Crystal record: Hf4Pt2NiPdGe4 (Cm)

This crystal was derived from Ti2PtNiGe2 (R3m; itself made from TiPtGe by substitution) by replacing Ti by Hf, then replacing 50% of the Ni by Pd in an ordered pattern.

How was it computed?
VASP relaxed the cell in HSE06, with PBE PAW potentials (Ni, Ge_d, Pd, Hf_pv, Pt), a 500 eV cutoff, Gaussian smearing of 0.02 eV, 25% exact exchange screened at 0.2 1/Å, and energies, forces and stresses corrected to twice the k-points along each axis by r2SCAN's change. A copy was also relaxed with r2SCAN (VASP).

Computing times, on virtual CPUs of a shared Intel Xeon server
Method | k-points | One run
HSE06 (VASP) | 3×2×3 | not given
r2SCAN (VASP) | 6×4×6 | not given
TPSS (VASP) | 6×4×6 | not given
TASK (GPAW) | 6×4×6 | 17 min on 8 CPUs
HSEsol (VASP) | 3×2×3 | not given
One run is the wall time to compute the 12-atom cell from scratch, at fixed geometry with those k-points, plus any analysis of its bands, orbitals and charges, which differs between methods. Semilocal runs correct the energies, forces and stresses of HSE06 (VASP) for a coarse k-mesh, and a single run's time leaves them out.

The properties listed below are for a state with no moment on Ni. Spin-orbit coupling is left out of the properties listed below, though the crystal holds Pt. The HSE06 k-mesh is coarse, which can put its gap about 0.1 eV off.

What does the calculation predict?
Method | Band gap (eV) | Formation energy (eV/atom) | Volume per atom (Å³)
HSE06 | 1.08 | −1.007 | 18.32
r2SCAN | 0.88 | −0.936 | 18.40

In HSE06 the gap is indirect; the valence edge is mainly Hf d.

What is known of its stability?
At 0 K, the machine-learned potential PET-OMat-S finds no imaginary vibration in a supercell of 24 atoms.

Where are the atoms?
data_Hf4Pt2NiPdGe4
_symmetry_space_group_name_H-M 'Cm'
_symmetry_Int_Tables_number 8
_cell_length_a 14.141
_cell_length_b 4.264
_cell_length_c 7.402
_cell_angle_alpha 90
_cell_angle_beta 99.83
_cell_angle_gamma 90
loop_
_atom_site_label
_atom_site_fract_x
_atom_site_fract_y
_atom_site_fract_z
Hf1 0.9952 0 0.9898
Hf2 0.4986 0 0.5089
Hf3 0.256 0 0.753
Hf4 0.7505 0 0.2488
Pd1 0.9382 0 0.3131
Ni1 0.4381 0 0.8125
Ge1 0.6195 0 0.8734
Ge2 0.1242 0 0.3754
Ge3 0.3776 0 0.1187
Ge4 0.8783 0 0.632
Pt1 0.1854 0 0.0599
Pt2 0.6882 0 0.5646